Relaxed structures: Nb

In pure Nb, every Nb atom was replaced by Mo or In. Each began in the structure of Nb, and the atoms and the lattice relaxed within its symmetry.

In (Im-3m), relaxed in PBEsol (GPAW):
{"group": "Im-3m", "cell": {"a": 3.709}, "sites": [["In", "2a", 0, 0, 0]]}
